Computed properties of Sb4O4TeS (Cmmm)

This crystal was derived from Bi2O2Te (I4/mmm) by replacing 50% of the Te by S in an ordered pattern, then replacing Bi by Sb.

r2SCAN: meta-GGA DFT, gave the structure
PBEsol: plane-wave DFT, relaxed for itself
SevenNet-0: machine-learned potential, relaxed for itself
r2SCAN+rVV10: meta-GGA DFT, relaxed for itself

Computing times, on virtual CPUs of a shared AMD EPYC server
Method | k-points | One run
r2SCAN | 6×6×6 | 63 s on 1 CPU
PBEsol | 6×6×6 | 42 s on 1 CPU
r2SCAN+rVV10 | 6×6×6 | 55 s on 1 CPU
HSE06 | 6×6×6 | 98 s on 6 CPUs
SevenNet-0 | n/a | under 1 s on 1 CPU
One run is the wall time to compute the 10-atom cell from scratch, at fixed geometry with those k-points, plus any analysis of its bands, orbitals and charges, which differs between methods.

A machine-learned potential finds that this structure, once disturbed, distorts and gains at least 62 meV per atom. The formation energy's elemental references include the S8 molecule. The density of states is a broadened average over interpolated bands, and can be 20% or more from the value at the Fermi level itself.

Property | r2SCAN | PBEsol | SevenNet-0 | r2SCAN+rVV10
Formation energy (eV/atom) | −0.799 | −0.854 | −0.804 | −0.874
Volume per atom (Å³) | 17.48 | 17.07 | 17.80 | 17.24
Density of states at E_F (states/eV per atom) | 0.06 | 0.09 | n/a | 0.07
Highest phonon at Γ (cm⁻¹) | 435 | 429 | 408 | n/a

It has no band gap in r2SCAN, and the states at the Fermi level are mainly Te p and Sb s.

At 0 K, r2SCAN finds it unstable, with imaginary vibration at the zone centre (down to 134i cm⁻¹).

The crystal is orthorhombic (Cmmm). Its primitive cell in POSCAR format:
Sb4O4TeS
1.0
3.8089 3.8089 0
3.8076 -3.8076 0
-1.9045 -1.9045 -6.028
O S Te Sb
4 1 1 4
Direct
0 0.7517 0.5
0.5 0.2483 0.5
0.5 0.7517 0.5
0 0.2483 0.5
0 0 0
0.5 0.5 0
0.1489 0.5 0.2978
0.65 0 0.3
0.35 0 0.7
0.8511 0.5 0.7022